Relaxed structures: MgAuCu2

The amount of Pd in MgAuCu2 was varied, by putting it in place of one Au atom in cells of 36 and 20 atoms. In each cell the atoms and the lattice relaxed.

MgAuCu2 (I4/mmm), relaxed in PBEsol:
{"group": "I4/mmm", "cell": {"a": 3.853, "c": 7.631}, "sites": [["Au", "2b", 0, 0, 0.5], ["Cu", "4d", 0, 0.5, 0.25], ["Mg", "2a", 0, 0, 0]]}

MgAuCu2 (I4/mmm), relaxed in r2SCAN+SOC:
{"group": "I4/mmm", "cell": {"a": 3.857, "c": 7.69}, "sites": [["Au", "2b", 0, 0, 0.5], ["Cu", "4d", 0, 0.5, 0.25], ["Mg", "2a", 0, 0, 0]]}

MgAuCu2 (I4/mmm), relaxed in HSE06:
{"group": "I4/mmm", "cell": {"a": 3.91, "c": 7.731}, "sites": [["Au", "2b", 0, 0, 0.5], ["Cu", "4d", 0, 0.5, 0.25], ["Mg", "2a", 0, 0, 0]]}

Pd substituting for Au in MgAuCu2 (I4/mmm), 11.1% Pd, relaxed in r2SCAN:
{"group": "I4/mmm", "cell": {"a": 11.528, "c": 7.743}, "sites": [["Au", "8h", 0.1676, 0.1676, 0], ["Au", "8j", 0, 0.3327, 0.5], ["Cu", "4d", 0, 0.5, 0.25], ["Cu", "16k", 0.1669, 0.3331, 0.25], ["Cu", "16n", 0, 0.1645, 0.2501], ["Mg", "2a", 0, 0, 0], ["Mg", "8h", 0.164, 0.164, 0.5], ["Mg", "8i", 0, 0.3331, 0], ["Pd", "2b", 0, 0, 0.5]]}

Pd substituting for Au in MgAuCu2 (I4/mmm), 11.1% Pd, relaxed in PBEsol:
{"group": "I4/mmm", "cell": {"a": 11.514, "c": 7.652}, "sites": [["Au", "8h", 0.1675, 0.1675, 0], ["Au", "8j", 0, 0.3328, 0.5], ["Cu", "4d", 0, 0.5, 0.25], ["Cu", "16k", 0.1669, 0.3331, 0.25], ["Cu", "16n", 0, 0.1646, 0.2502], ["Mg", "2a", 0, 0, 0], ["Mg", "8h", 0.1641, 0.1641, 0.5], ["Mg", "8i", 0, 0.3331, 0], ["Pd", "2b", 0, 0, 0.5]]}

Pd substituting for Au in MgAuCu2 (I4/mmm), 11.1% Pd, relaxed in r2SCAN+SOC:
{"group": "I4/mmm", "cell": {"a": 11.533, "c": 7.704}, "sites": [["Au", "8h", 0.1675, 0.1675, 0], ["Au", "8j", 0, 0.3326, 0.5], ["Cu", "4d", 0, 0.5, 0.25], ["Cu", "16k", 0.1668, 0.3332, 0.25], ["Cu", "16n", 0, 0.1648, 0.2499], ["Mg", "2a", 0, 0, 0], ["Mg", "8h", 0.1642, 0.1642, 0.5], ["Mg", "8i", 0, 0.3333, 0], ["Pd", "2b", 0, 0, 0.5]]}

Pd substituting for Au in MgAuCu2 (I4/mmm), 11.1% Pd, relaxed in HSE06:
{"group": "I4/mmm", "cell": {"a": 11.629, "c": 7.827}, "sites": [["Au", "8h", 0.1677, 0.1677, 0], ["Au", "8j", 0, 0.3327, 0.5], ["Cu", "4d", 0, 0.5, 0.25], ["Cu", "16k", 0.1669, 0.3331, 0.25], ["Cu", "16n", 0, 0.1648, 0.2498], ["Mg", "2a", 0, 0, 0], ["Mg", "8h", 0.1636, 0.1636, 0.5], ["Mg", "8i", 0, 0.3332, 0], ["Pd", "2b", 0, 0, 0.5]]}

Pd substituting for Au in MgAuCu2 (I4/mmm), 20% Pd, relaxed in r2SCAN:
{"group": "I4/m", "cell": {"a": 8.558, "c": 7.769}, "sites": [["Au", "8h", 0.0994, 0.3016, 0], ["Cu", "4d", 0, 0.5, 0.25], ["Cu", "16i", 0.0986, 0.8021, 0.2501], ["Mg", "2a", 0, 0, 0], ["Mg", "8h", 0.0997, 0.2952, 0.5], ["Pd", "2b", 0, 0, 0.5]]}

Pd substituting for Au in MgAuCu2 (I4/mmm), 20% Pd, relaxed in PBEsol:
{"group": "I4/m", "cell": {"a": 8.542, "c": 7.69}, "sites": [["Au", "8h", 0.0994, 0.3015, 0], ["Cu", "4d", 0, 0.5, 0.25], ["Cu", "16i", 0.0987, 0.8019, 0.2501], ["Mg", "2a", 0, 0, 0], ["Mg", "8h", 0.0996, 0.2954, 0.5], ["Pd", "2b", 0, 0, 0.5]]}

Pd substituting for Au in MgAuCu2 (I4/mmm), 20% Pd, relaxed in r2SCAN+SOC:
{"group": "I4/m", "cell": {"a": 8.556, "c": 7.744}, "sites": [["Au", "8h", 0.0997, 0.3017, 0], ["Cu", "4d", 0, 0.5, 0.25], ["Cu", "16i", 0.0987, 0.8018, 0.2498], ["Mg", "2a", 0, 0, 0], ["Mg", "8h", 0.0996, 0.2955, 0.5], ["Pd", "2b", 0, 0, 0.5]]}

Pd substituting for Au in MgAuCu2 (I4/mmm), 20% Pd, relaxed in HSE06:
{"group": "I4/m", "cell": {"a": 8.644, "c": 7.833}, "sites": [["Au", "8h", 0.0994, 0.3017, 0], ["Cu", "4d", 0, 0.5, 0.25], ["Cu", "16i", 0.0989, 0.8016, 0.2497], ["Mg", "2a", 0, 0, 0], ["Mg", "8h", 0.0992, 0.2945, 0.5], ["Pd", "2b", 0, 0, 0.5]]}
